Relaxed structures: CsGaSe2

Films of CsGaSe2 were cut with (001) or (100) faces. Each has the bulk's composition, and bare surfaces. Indices refer to the conventional cell of the ordered crystal (C2/c). The in-plane lattice was held at the bulk's, and all atoms relaxed.

CsGaSe2 (C2/c), relaxed in HSE06:
{"group": "C2/c", "cell": {"a": 7.935, "b": 12.712, "c": 6.212, "beta": 113.16}, "sites": [["Cs", "4e", 0, 0.1404, 0.25], ["Ga", "4e", 0, 0.4966, 0.75], ["Se", "8f", 0.181, 0.3973, 0.0968]]}

The (001) surface of CsGaSe2 (C2/c), 11.3 Å film, relaxed in HSE06:
16
Lattice="7.4984 0.0307 0 -3.3303 6.7183 0 0 0 23.1627" pbc="T T F"
Se 2.523 0.825 6.442
Cs 0.967 4.261 7.074
Ga 4.203 1.679 7.634
Se 4.763 3.92 8.1
Se 5.415 0.495 9.315
Cs 1.659 0.16 10.129
Ga 5.442 2.788 10.151
Se 0.041 3.459 11.083
Se 3.996 3.078 12.08
Ga -1.405 3.748 13.011
Cs 2.378 6.376 13.034
Se -1.379 6.041 13.848
Se -0.727 2.616 15.062
Ga -0.167 4.857 15.528
Cs 3.07 2.275 16.089
Se 1.513 5.711 16.72

The (001) surface of CsGaSe2 (C2/c), 11.3 Å film, relaxed in PBEsol:
16
Lattice="7.2657 -0.0001 0 -3.2536 6.4965 0 0 0 23.1627" pbc="T T F"
Se 2.353 0.667 6.522
Cs 0.87 4.015 7.212
Ga 4.047 1.552 7.663
Se 4.534 3.811 8.136
Se 5.328 0.381 9.305
Cs 1.652 0.141 10.216
Ga 5.261 2.663 10.155
Se 0.092 3.38 11.09
Se 3.794 2.912 12.073
Cs 2.234 6.151 12.947
Ga -1.375 3.628 13.008
Se -1.442 5.91 13.858
Se -0.648 2.481 15.027
Ga -0.162 4.74 15.5
Cs 3.016 2.277 15.95
Se 1.533 5.625 16.641

The (001) surface of CsGaSe2 (C2/c), 11.3 Å film, relaxed in r2SCAN:
16
Lattice="7.4387 -0.0315 0 -3.3592 6.6371 0 0 0 23.1627" pbc="T T F"
Se 2.461 0.732 6.468
Cs 0.873 4.123 7.161
Ga 4.135 1.605 7.638
Se 4.616 3.856 8.145
Se 5.427 0.433 9.27
Ga 5.371 2.704 10.148
Cs 1.669 0.179 10.202
Se 0.025 3.466 11.076
Se 3.925 2.932 12.086
Ga -1.42 3.694 13.015
Cs 2.282 6.218 12.961
Se -1.476 5.964 13.893
Se -0.665 2.541 15.018
Ga -0.184 4.792 15.525
Cs 3.078 2.274 16.002
Se 1.49 5.665 16.695

The (100) surface of CsGaSe2 (C2/c), 10.5 Å film, relaxed in HSE06:
24
Lattice="6.2113 0 0 0 12.7274 0 0 0 22.6179" pbc="T T F"
Se 0.724 8.189 6.506
Se 3.83 10.903 6.506
Ga 5.363 9.515 7.731
Ga 2.258 9.576 7.731
Cs 5.521 1.011 7.891
Cs 2.415 5.352 7.891
Se 3.792 8.284 9.135
Se 0.686 10.807 9.135
Se 2.36 1.913 9.953
Se 5.466 4.451 9.953
Ga 0.762 3.13 11.309
Ga 3.868 3.234 11.309
Cs 0.762 7.85 11.309
Cs 3.868 11.241 11.309
Se 5.375 1.913 12.664
Se 2.269 4.451 12.664
Se 3.943 8.284 13.483
Se 0.838 10.807 13.483
Cs 2.214 1.011 14.727
Cs 5.32 5.352 14.727
Ga 2.372 9.515 14.887
Ga 5.478 9.576 14.887
Se 0.8 8.189 16.112
Se 3.906 10.903 16.112

The (100) surface of CsGaSe2 (C2/c), 10.5 Å film, relaxed in PBEsol:
24
Lattice="6.1544 0 0 0 12.3638 0 0 0 22.6179" pbc="T T F"
Se 0.738 7.912 6.624
Se 3.815 10.634 6.624
Ga 5.338 9.248 7.854
Ga 2.261 9.298 7.854
Cs 5.452 1.042 8.02
Cs 2.375 5.14 8.02
Se 3.785 7.994 9.256
Se 0.708 10.551 9.256
Se 2.342 1.798 9.963
Se 5.419 4.384 9.963
Ga 0.755 3.037 11.309
Ga 3.832 3.145 11.309
Cs 0.755 7.625 11.309
Cs 3.832 10.92 11.309
Se 5.323 1.798 12.655
Se 2.245 4.384 12.655
Se 3.88 7.994 13.362
Se 0.802 10.551 13.362
Cs 2.212 1.042 14.598
Cs 5.289 5.14 14.598
Ga 2.326 9.248 14.764
Ga 5.403 9.298 14.764
Se 0.772 7.912 15.994
Se 3.85 10.634 15.994

The (100) surface of CsGaSe2 (C2/c), 10.5 Å film, relaxed in r2SCAN:
24
Lattice="6.1964 0 0 0 12.6911 0 0 0 22.6179" pbc="T T F"
Se 0.728 8.157 6.574
Se 3.826 10.879 6.574
Ga 2.265 9.541 7.794
Ga 5.363 9.496 7.794
Cs 5.499 1.035 7.956
Cs 2.401 5.31 7.956
Se 3.802 8.245 9.189
Se 0.703 10.792 9.189
Se 2.354 1.888 9.967
Se 5.452 4.458 9.967
Ga 0.76 3.123 11.309
Ga 3.858 3.222 11.309
Cs 0.76 7.811 11.309
Cs 3.858 11.225 11.309
Se 5.363 1.888 12.651
Se 2.265 4.458 12.651
Se 3.915 8.245 13.429
Se 0.817 10.792 13.429
Cs 2.218 1.035 14.662
Cs 5.316 5.31 14.662
Ga 2.354 9.496 14.824
Ga 5.452 9.541 14.824
Se 0.793 8.157 16.044
Se 3.891 10.879 16.044
